Relaxed structures: InGaAsSb

A uniaxial stress strained InGaAsSb along [0001]. Positive strain is tensile. Indices refer to the conventional cell of the ordered crystal (R3m). The atoms and the rest of the lattice relaxed, so that the only stress is the imposed one.

InGaAsSb (R3m), -2% uniaxial strain along [0001], relaxed in PBEsol (VASP):
{"group": "R3m", "cell": {"a": 4.332, "c": 20.922}, "sites": [["As", "3a", 0, 0, 0.1302], ["Ga", "3a", 0, 0, 0.4945], ["In", "3a", 0, 0, 0.0056], ["Sb", "3a", 0, 0, 0.6197]]}

InGaAsSb (R3m), -1% uniaxial strain along [0001], relaxed in PBEsol (VASP):
{"group": "R3m", "cell": {"a": 4.32, "c": 21.135}, "sites": [["As", "3a", 0, 0, 0.8702], ["Ga", "3a", 0, 0, 0.5052], ["In", "3a", 0, 0, 0.994], ["Sb", "3a", 0, 0, 0.3806]]}

InGaAsSb (R3m), +1% uniaxial strain along [0001], relaxed in PBEsol (VASP):
{"group": "R3m", "cell": {"a": 4.297, "c": 21.562}, "sites": [["As", "3a", 0, 0, 0.8709], ["Ga", "3a", 0, 0, 0.5046], ["In", "3a", 0, 0, 0.9933], ["Sb", "3a", 0, 0, 0.3812]]}

InGaAsSb (R3m), +2% uniaxial strain along [0001], relaxed in PBEsol (VASP):
{"group": "R3m", "cell": {"a": 4.285, "c": 21.776}, "sites": [["As", "3a", 0, 0, 0.8712], ["Ga", "3a", 0, 0, 0.5043], ["In", "3a", 0, 0, 0.993], ["Sb", "3a", 0, 0, 0.3815]]}

InGaAsSb (R3m), +2% uniaxial strain along [0001], other dimensions held, relaxed in PBEsol (VASP):
{"group": "R3m", "cell": {"a": 4.308, "c": 21.776}, "sites": [["As", "3a", 0, 0, 0.8712], ["Ga", "3a", 0, 0, 0.5043], ["In", "3a", 0, 0, 0.9932], ["Sb", "3a", 0, 0, 0.3813]]}
